Relaxed structures: Fe3Ge

In Fe3Ge, one Fe atom in 24 was replaced by Be or Sc. All runs used one cell of 32 atoms, in which the atoms and the lattice relaxed.

Be substituting for Fe in Fe3Ge (Pm-3m), 1 in 24, spin-polarized, relaxed in r2SCAN:
{"group": "P4/mmm", "cell": {"a": 7.312, "c": 7.356}, "sites": [["Be", "1a", 0, 0, 0], ["Fe", "1b", 0, 0, 0.5], ["Fe", "1c", 0.5, 0.5, 0], ["Fe", "1d", 0.5, 0.5, 0.5], ["Fe", "2e", 0, 0.5, 0.5], ["Fe", "2f", 0, 0.5, 0], ["Fe", "8s", 0, 0.2459, 0.246], ["Fe", "8t", 0.2482, 0.5, 0.2496], ["Ge", "4j", 0.2498, 0.2498, 0], ["Ge", "4k", 0.2487, 0.2487, 0.5]]}

Be substituting for Fe in Fe3Ge (Pm-3m), 1 in 24, spin-polarized, relaxed in PBEsol:
{"group": "P4/mmm", "cell": {"a": 7.155, "c": 7.109}, "sites": [["Be", "1a", 0, 0, 0], ["Fe", "1b", 0, 0, 0.5], ["Fe", "1c", 0.5, 0.5, 0], ["Fe", "1d", 0.5, 0.5, 0.5], ["Fe", "2e", 0, 0.5, 0.5], ["Fe", "2f", 0, 0.5, 0], ["Fe", "8s", 0, 0.2457, 0.244], ["Fe", "8t", 0.2485, 0.5, 0.2513], ["Ge", "4j", 0.2513, 0.2513, 0], ["Ge", "4k", 0.2472, 0.2472, 0.5]]}

Be substituting for Fe in Fe3Ge (Pm-3m), 1 in 24, spin-polarized, relaxed in HSE06:
{"group": "P4/mmm", "cell": {"a": 7.387, "c": 7.441}, "sites": [["Be", "1a", 0, 0, 0], ["Fe", "1b", 0, 0, 0.5], ["Fe", "1c", 0.5, 0.5, 0], ["Fe", "1d", 0.5, 0.5, 0.5], ["Fe", "2e", 0, 0.5, 0.5], ["Fe", "2f", 0, 0.5, 0], ["Fe", "8s", 0, 0.2445, 0.2455], ["Fe", "8t", 0.247, 0.5, 0.2489], ["Ge", "4j", 0.2503, 0.2503, 0], ["Ge", "4k", 0.249, 0.249, 0.5]]}

Sc substituting for Fe in Fe3Ge (Pm-3m), 1 in 24, spin-polarized, relaxed in r2SCAN:
{"group": "P4/mmm", "cell": {"a": 7.377, "c": 7.394}, "sites": [["Fe", "1b", 0, 0, 0.5], ["Fe", "1c", 0.5, 0.5, 0], ["Fe", "1d", 0.5, 0.5, 0.5], ["Fe", "2e", 0, 0.5, 0.5], ["Fe", "2f", 0, 0.5, 0], ["Fe", "8s", 0, 0.2606, 0.257], ["Fe", "8t", 0.2538, 0.5, 0.2524], ["Ge", "4j", 0.2573, 0.2573, 0], ["Ge", "4k", 0.2511, 0.2511, 0.5], ["Sc", "1a", 0, 0, 0]]}

Sc substituting for Fe in Fe3Ge (Pm-3m), 1 in 24, spin-polarized, relaxed in PBEsol:
{"group": "P4/mmm", "cell": {"a": 7.239, "c": 7.161}, "sites": [["Fe", "1b", 0, 0, 0.5], ["Fe", "1c", 0.5, 0.5, 0], ["Fe", "1d", 0.5, 0.5, 0.5], ["Fe", "2e", 0, 0.5, 0.5], ["Fe", "2f", 0, 0.5, 0], ["Fe", "8s", 0, 0.2606, 0.2536], ["Fe", "8t", 0.2518, 0.5, 0.254], ["Ge", "4j", 0.2603, 0.2603, 0], ["Ge", "4k", 0.2493, 0.2493, 0.5], ["Sc", "1a", 0, 0, 0]]}

Sc substituting for Fe in Fe3Ge (Pm-3m), 1 in 24, spin-polarized, relaxed in HSE06:
{"group": "P4/mmm", "cell": {"a": 7.505, "c": 7.51}, "sites": [["Fe", "1b", 0, 0, 0.5], ["Fe", "1c", 0.5, 0.5, 0], ["Fe", "1d", 0.5, 0.5, 0.5], ["Fe", "2e", 0, 0.5, 0.5], ["Fe", "2f", 0, 0.5, 0], ["Fe", "8s", 0, 0.2652, 0.2629], ["Fe", "8t", 0.2568, 0.5, 0.2546], ["Ge", "4j", 0.2562, 0.2562, 0], ["Ge", "4k", 0.2537, 0.2537, 0.5], ["Sc", "1a", 0, 0, 0]]}
